Relaxed structures: KCl

In KCl, a fraction x of the Cl atoms was replaced by I. Every composition used one cell of 8 atoms with 4 of these sites, and the atoms and the lattice relaxed.

KCl (Fm-3m), relaxed in r2SCAN+D4 (VASP):
{"group": "Fm-3m", "cell": {"a": 6.266}, "sites": [["Cl", "4b", 0, 0, 0.5], ["K", "4a", 0, 0, 0]]}

K4ICl3 (Pm-3m), relaxed in PBE (Quantum ESPRESSO):
{"group": "Pm-3m", "cell": {"a": 6.638}, "sites": [["Cl", "3d", 0, 0, 0.5], ["I", "1b", 0.5, 0.5, 0.5], ["K", "1a", 0, 0, 0], ["K", "3c", 0, 0.5, 0.5]]}

K4ICl3 (Pm-3m), relaxed in r2SCAN+D4 (VASP):
{"group": "Pm-3m", "cell": {"a": 6.524}, "sites": [["Cl", "3d", 0, 0, 0.5], ["I", "1b", 0.5, 0.5, 0.5], ["K", "1a", 0, 0, 0], ["K", "3c", 0, 0.5, 0.5]]}

K2ICl (P4/mmm), relaxed in PBEsol (VASP):
{"group": "P4/mmm", "cell": {"a": 4.741, "c": 6.705}, "sites": [["Cl", "1c", 0.5, 0.5, 0], ["I", "1b", 0, 0, 0.5], ["K", "1a", 0, 0, 0], ["K", "1d", 0.5, 0.5, 0.5]]}

K2ICl (P4/mmm), relaxed in PBE (Quantum ESPRESSO):
{"group": "P4/mmm", "cell": {"a": 4.845, "c": 6.848}, "sites": [["Cl", "1c", 0.5, 0.5, 0], ["I", "1b", 0, 0, 0.5], ["K", "1a", 0, 0, 0], ["K", "1d", 0.5, 0.5, 0.5]]}

K4I3Cl (Pm-3m), relaxed in PBEsol (VASP):
{"group": "Pm-3m", "cell": {"a": 6.873}, "sites": [["Cl", "1a", 0, 0, 0], ["I", "3c", 0, 0.5, 0.5], ["K", "1b", 0.5, 0.5, 0.5], ["K", "3d", 0, 0, 0.5]]}

KI (Fm-3m), relaxed in r2SCAN+D4 (VASP):
{"group": "Fm-3m", "cell": {"a": 7.057}, "sites": [["I", "4b", 0, 0, 0.5], ["K", "4a", 0, 0, 0]]}
